Relaxed structures: ZrIrAs

In ZrIrAs, every Ir atom was replaced by Co or Rh. Each began in the structure of ZrIrAs, and the atoms and the lattice relaxed within its symmetry.

ZrIrAs (P4/nmm), relaxed in OFR2 (VASP):
{"group": "P4/nmm", "origin": 2, "cell": {"a": 4.563, "c": 5.719}, "sites": [["As", "2b", 0.25, 0.75, 0.5], ["Ir", "2c", 0.25, 0.25, 0.7408], ["Zr", "2a", 0.25, 0.75, 0]]}

ZrIrAs (P4/nmm), relaxed in HISS (our DFT code):
{"group": "P4/nmm", "origin": 2, "cell": {"a": 4.548, "c": 5.68}, "sites": [["As", "2b", 0.25, 0.75, 0.5], ["Ir", "2c", 0.25, 0.25, 0.7315], ["Zr", "2a", 0.25, 0.75, 0]]}

ZrIrAs (P4/nmm), relaxed in HSE06 (our DFT code):
{"group": "P4/nmm", "origin": 2, "cell": {"a": 4.554, "c": 5.722}, "sites": [["As", "2b", 0.25, 0.75, 0.5], ["Ir", "2c", 0.25, 0.25, 0.7354], ["Zr", "2a", 0.25, 0.75, 0]]}

ZrCoAs (P4/nmm), relaxed in PBEsol (VASP):
{"group": "P4/nmm", "origin": 2, "cell": {"a": 4.329, "c": 5.535}, "sites": [["As", "2b", 0.25, 0.75, 0.5], ["Co", "2c", 0.25, 0.25, 0.7315], ["Zr", "2a", 0.25, 0.75, 0]]}

ZrCoAs (P4/nmm), relaxed in OFR2 (VASP):
{"group": "P4/nmm", "origin": 2, "cell": {"a": 4.346, "c": 5.539}, "sites": [["As", "2b", 0.25, 0.75, 0.5], ["Co", "2c", 0.25, 0.25, 0.7314], ["Zr", "2a", 0.25, 0.75, 0]]}

ZrCoAs (P4/nmm), relaxed in HISS (our DFT code):
{"group": "P4/nmm", "origin": 2, "cell": {"a": 4.415, "c": 5.359}, "sites": [["As", "2b", 0.25, 0.75, 0.5], ["Co", "2c", 0.25, 0.25, 0.7004], ["Zr", "2a", 0.25, 0.75, 0]]}

ZrCoAs (P4/nmm), relaxed in HSE06 (our DFT code):
{"group": "P4/nmm", "origin": 2, "cell": {"a": 4.357, "c": 5.491}, "sites": [["As", "2b", 0.25, 0.75, 0.5], ["Co", "2c", 0.25, 0.25, 0.7213], ["Zr", "2a", 0.25, 0.75, 0]]}

ZrRhAs (P4/nmm), relaxed in PBEsol (VASP):
{"group": "P4/nmm", "origin": 2, "cell": {"a": 4.579, "c": 5.574}, "sites": [["As", "2b", 0.25, 0.75, 0.5], ["Rh", "2c", 0.25, 0.25, 0.7429], ["Zr", "2a", 0.25, 0.75, 0]]}

ZrRhAs (P4/nmm), relaxed in OFR2 (VASP):
{"group": "P4/nmm", "origin": 2, "cell": {"a": 4.599, "c": 5.576}, "sites": [["As", "2b", 0.25, 0.75, 0.5], ["Rh", "2c", 0.25, 0.25, 0.7439], ["Zr", "2a", 0.25, 0.75, 0]]}

ZrRhAs (P4/nmm), relaxed in HISS (our DFT code):
{"group": "P4/nmm", "origin": 2, "cell": {"a": 4.595, "c": 5.577}, "sites": [["As", "2b", 0.25, 0.75, 0.5], ["Rh", "2c", 0.25, 0.25, 0.7463], ["Zr", "2a", 0.25, 0.75, 0]]}

ZrRhAs (P4/nmm), relaxed in HSE06 (our DFT code):
{"group": "P4/nmm", "origin": 2, "cell": {"a": 4.596, "c": 5.597}, "sites": [["As", "2b", 0.25, 0.75, 0.5], ["Rh", "2c", 0.25, 0.25, 0.7462], ["Zr", "2a", 0.25, 0.75, 0]]}

ZrCoAs (P4/nmm), held on the lattice of ZrIrAs, relaxed in r2SCAN (our DFT code):
{"group": "P4/nmm", "origin": 2, "cell": {"a": 4.583, "c": 5.734}, "sites": [["As", "2b", 0.25, 0.75, 0.5], ["Co", "2c", 0.25, 0.25, 0.7387], ["Zr", "2a", 0.25, 0.75, 0]]}

ZrCoAs (P4/nmm), held on the lattice of ZrIrAs, relaxed in PBEsol (VASP):
{"group": "P4/nmm", "origin": 2, "cell": {"a": 4.547, "c": 5.719}, "sites": [["As", "2b", 0.25, 0.75, 0.5], ["Co", "2c", 0.25, 0.25, 0.7422], ["Zr", "2a", 0.25, 0.75, 0]]}

ZrCoAs (P4/nmm), held on the lattice of ZrIrAs, relaxed in OFR2 (VASP):
{"group": "P4/nmm", "origin": 2, "cell": {"a": 4.563, "c": 5.718}, "sites": [["As", "2b", 0.25, 0.75, 0.5], ["Co", "2c", 0.25, 0.25, 0.7418], ["Zr", "2a", 0.25, 0.75, 0]]}

ZrCoAs (P4/nmm), held on the lattice of ZrIrAs, relaxed in HISS (our DFT code):
{"group": "P4/nmm", "origin": 2, "cell": {"a": 4.549, "c": 5.673}, "sites": [["As", "2b", 0.25, 0.75, 0.5], ["Co", "2c", 0.25, 0.25, 0.706], ["Zr", "2a", 0.25, 0.75, 0]]}

ZrCoAs (P4/nmm), held on the lattice of ZrIrAs, relaxed in HSE06 (our DFT code):
{"group": "P4/nmm", "origin": 2, "cell": {"a": 4.554, "c": 5.722}, "sites": [["As", "2b", 0.25, 0.75, 0.5], ["Co", "2c", 0.25, 0.25, 0.7325], ["Zr", "2a", 0.25, 0.75, 0]]}
